Relaxed structures: BaFeO3

In BaFeO3, one Ba atom in 6 (site 2 of 2) was replaced by Na, Ca or Y. All runs used one cell of 30 atoms, in which the atoms and the lattice relaxed.

Na substituting for Ba (site 2 of 2) in BaFeO3 (P63/mmc), 1 in 6, spin-polarized, relaxed in r2SCAN:
30
Lattice="5.5936 0 0 -2.7968 4.8442 0 0 0 13.6189" pbc="T T T"
Fe 0 0 0.074
O 1.446 0.835 1.136
O 4.147 0.835 1.136
Na 0 3.229 1.056
O 2.797 3.174 1.136
Fe 2.797 1.615 2.101
Ba 0 0 3.347
O 2.797 0.215 3.407
O 1.585 2.314 3.407
O 4.009 2.314 3.407
Fe 2.797 1.615 4.661
Ba 0 3.229 5.537
O 1.441 0.832 5.677
O 4.153 0.832 5.677
O 2.797 3.18 5.677
Fe 0 0 6.792
Ba 2.797 1.615 8.045
O 0 1.671 7.955
O -1.35 4.009 7.955
O 1.35 4.009 7.955
Fe 0 3.229 8.952
Ba 0 0 10.238
O -1.22 2.525 10.226
O 1.22 2.525 10.226
O 0 4.638 10.226
Fe 0 3.229 11.545
Ba 2.797 1.615 12.444
O 0 1.672 12.493
O -1.349 4.008 12.493
O 1.349 4.008 12.493

Na substituting for Ba (site 2 of 2) in BaFeO3 (P63/mmc), 1 in 6, spin-polarized, relaxed in PBEsol:
30
Lattice="5.5384 0 0 -2.7692 4.7964 0 0 0 13.4899" pbc="T T T"
Fe 0 0 0.049
O 1.409 0.813 1.108
O 4.13 0.813 1.108
Na 0 3.198 1.135
O 2.769 3.17 1.108
Fe 2.769 1.599 2.07
Ba 0 0 3.311
O 2.769 0.192 3.36
O 1.551 2.302 3.36
O 3.987 2.302 3.36
Fe 2.769 1.599 4.605
Ba 0 3.198 5.485
O 1.418 0.819 5.625
O 4.12 0.819 5.625
O 2.769 3.159 5.625
Fe 0 0 6.73
O 0 1.641 7.868
O -1.348 3.976 7.868
O 1.348 3.976 7.868
Ba 2.769 1.599 7.963
Fe 0 3.198 8.875
Ba 0 0 10.137
O -1.225 2.491 10.141
O 1.225 2.491 10.141
O 0 4.612 10.141
Fe 0 3.198 11.444
Ba 2.769 1.599 12.32
O 0 1.625 12.39
O -1.362 3.984 12.39
O 1.362 3.984 12.39

Na substituting for Ba (site 2 of 2) in BaFeO3 (P63/mmc), 1 in 6, spin-polarized, relaxed in HSE06:
30
Lattice="5.604 0 0 -2.802 4.8532 0 0 0 13.6931" pbc="T T T"
Fe 0 0 0.032
Na 0 3.235 1.08
O 1.466 0.846 1.18
O 4.138 0.846 1.18
O 2.802 3.161 1.18
Fe 2.802 1.618 2.112
Ba 0 0 3.374
O 2.802 0.229 3.446
O 1.599 2.312 3.446
O 4.005 2.312 3.446
Fe 2.802 1.618 4.696
Ba 0 3.235 5.595
O 1.452 0.838 5.684
O 4.152 0.838 5.684
O 2.802 3.177 5.684
Fe 0 0 6.861
O 0 1.672 7.972
O -1.354 4.017 7.972
O 1.354 4.017 7.972
Ba 2.802 1.618 8.079
Fe 0 3.235 9.017
O -1.233 2.524 10.196
O 1.233 2.524 10.196
O 0 4.659 10.196
Ba 0 0 10.27
Fe 0 3.235 11.652
Ba 2.802 1.618 12.532
O 0 1.608 12.606
O -1.409 4.049 12.606
O 1.409 4.049 12.606

Ca substituting for Ba (site 2 of 2) in BaFeO3 (P63/mmc), 1 in 6, spin-polarized, relaxed in r2SCAN:
30
Lattice="5.5875 0 0 -2.7937 4.8389 0 0 0 13.6114" pbc="T T T"
Fe 0 0 0.042
Ca 0 3.226 0.946
O 1.443 0.833 1.133
O 4.144 0.833 1.133
O 2.794 3.173 1.133
Fe 2.794 1.613 2.125
Ba 0 0 3.371
O 2.794 0.198 3.38
O 1.568 2.321 3.38
O 4.019 2.321 3.38
Fe 2.794 1.613 4.666
Ba 0 3.226 5.543
O 1.443 0.833 5.666
O 4.145 0.833 5.666
O 2.794 3.173 5.666
Fe 0 0 6.803
Ba 2.794 1.613 8.035
O 0 1.664 7.953
O -1.353 4.007 7.953
O 1.353 4.007 7.953
Fe 0 3.226 8.942
Ba 0 0 10.233
O -1.221 2.521 10.236
O 1.221 2.521 10.236
O 0 4.636 10.236
Fe 0 3.226 11.501
Ba 2.794 1.613 12.394
O 0 1.693 12.552
O -1.328 3.992 12.552
O 1.328 3.992 12.552

Ca substituting for Ba (site 2 of 2) in BaFeO3 (P63/mmc), 1 in 6, spin-polarized, relaxed in PBEsol:
30
Lattice="5.5399 0 0 -2.7699 4.7977 0 0 0 13.5128" pbc="T T T"
Fe 0 0 0.042
Ca 0 3.198 0.948
O 1.421 0.821 1.117
O 4.118 0.821 1.117
O 2.77 3.156 1.117
Fe 2.77 1.599 2.113
Ba 0 0 3.346
O 2.77 0.176 3.355
O 1.537 2.311 3.355
O 4.003 2.311 3.355
Fe 2.77 1.599 4.632
Ba 0 3.198 5.504
O 1.42 0.82 5.637
O 4.12 0.82 5.637
O 2.77 3.158 5.637
Fe 0 0 6.751
O 0 1.638 7.885
O -1.351 3.979 7.885
O 1.351 3.979 7.885
Ba 2.77 1.599 7.973
Fe 0 3.198 8.876
Ba 0 0 10.158
O -1.23 2.488 10.162
O 1.23 2.488 10.162
O 0 4.619 10.162
Fe 0 3.198 11.417
Ba 2.77 1.599 12.308
O 0 1.668 12.468
O -1.325 3.964 12.468
O 1.325 3.964 12.468

Y substituting for Ba (site 2 of 2) in BaFeO3 (P63/mmc), 1 in 6, spin-polarized, relaxed in r2SCAN:
30
Lattice="5.6032 -0.0033 -0.001 -2.8044 4.8594 -0.0099 -0.0024 -0.0303 13.7773" pbc="T T T"
Fe 2.82 4.815 0.029
Y 0.168 3.102 0.909
O 1.336 1.107 1.037
O 4.246 1.266 1.023
O 2.564 3.337 1.275
Fe 2.793 1.54 2.119
O 0.03 4.689 2.656
O 3.977 2.156 3.448
Ba 2.783 4.799 3.437
O 1.568 2.108 3.456
Fe 2.78 1.656 4.833
O 4.124 0.816 5.74
Ba -0.018 3.228 5.695
O 1.456 0.811 5.759
O 2.783 3.307 5.79
Fe 5.58 0.009 6.972
O -0.015 1.651 8.03
O -1.361 4.03 8.096
O 1.336 4.04 8.083
Ba 2.786 1.623 8.178
Fe -0.016 3.227 9.086
O 1.214 2.519 10.331
Ba 5.594 -0.026 10.363
O -1.235 2.509 10.359
O -0.022 4.626 10.45
Fe -0.003 3.19 11.628
Ba 2.823 1.586 12.494
O 0.041 1.646 12.604
O 1.324 3.971 12.807
O -1.298 3.917 12.893

Y substituting for Ba (site 2 of 2) in BaFeO3 (P63/mmc), 1 in 6, spin-polarized, relaxed in PBEsol:
30
Lattice="5.5553 0.0037 0.0028 -2.7744 4.7816 -0.037 0.0069 -0.1018 13.5464" pbc="T T T"
Fe 0.003 0.026 0.036
Y 0.169 3.084 0.919
O 1.329 1.058 1.036
O 4.231 1.231 1.015
O 2.54 3.281 1.221
Fe 2.767 1.556 2.099
O 0.047 4.618 2.698
Ba 2.775 4.732 3.34
O 1.548 2.125 3.431
O 3.966 2.173 3.424
Fe 2.772 1.597 4.737
Ba -0.004 3.124 5.547
O 4.113 0.751 5.648
O 1.443 0.739 5.66
O 2.77 3.156 5.689
Fe 2.773 4.727 6.794
O -0.007 1.567 7.871
O -1.368 3.916 7.898
O 1.351 3.926 7.894
Ba 2.771 1.53 8.032
Fe -0.006 3.131 8.895
O 1.233 2.42 10.149
Ba 2.777 4.708 10.142
O -1.237 2.408 10.168
O -0.013 4.537 10.193
Fe 0.002 3.087 11.414
Ba 2.802 1.51 12.294
O 0.052 1.524 12.394
O -1.277 3.785 12.63
O 1.313 3.845 12.554

Y substituting for Ba (site 2 of 2) in BaFeO3 (P63/mmc), 1 in 6, spin-polarized, relaxed in HSE06:
30
Lattice="5.6071 -0.0066 -0.0113 -2.8092 4.8648 -0.006 -0.0277 -0.0338 13.8276" pbc="T T T"
Fe -2.769 4.809 0.016
Y 0.194 3.116 0.854
O 1.333 1.143 1.034
O 4.209 1.322 1.009
O 2.528 3.379 1.294
Fe 2.792 1.546 2.109
O 0.024 4.718 2.606
O 3.951 2.127 3.447
O 1.584 2.078 3.472
Ba 2.777 4.799 3.463
Fe 2.774 1.649 4.857
O 4.118 0.808 5.727
O 1.482 0.808 5.763
Ba -0.023 3.216 5.801
O 2.798 3.31 5.79
Fe 5.536 -0.019 7.015
O -0.018 1.637 8.056
O 1.344 4.035 8.107
Ba 2.769 1.609 8.218
O -1.352 4.013 8.159
Fe -0.056 3.224 9.141
Ba 5.564 -0.031 10.372
O -1.268 2.501 10.419
O 1.165 2.519 10.362
O -0.061 4.608 10.505
Fe -0.036 3.181 11.663
Ba 2.804 1.58 12.509
O 0.023 1.654 12.647
O 1.304 3.981 12.841
O -1.314 3.918 12.951
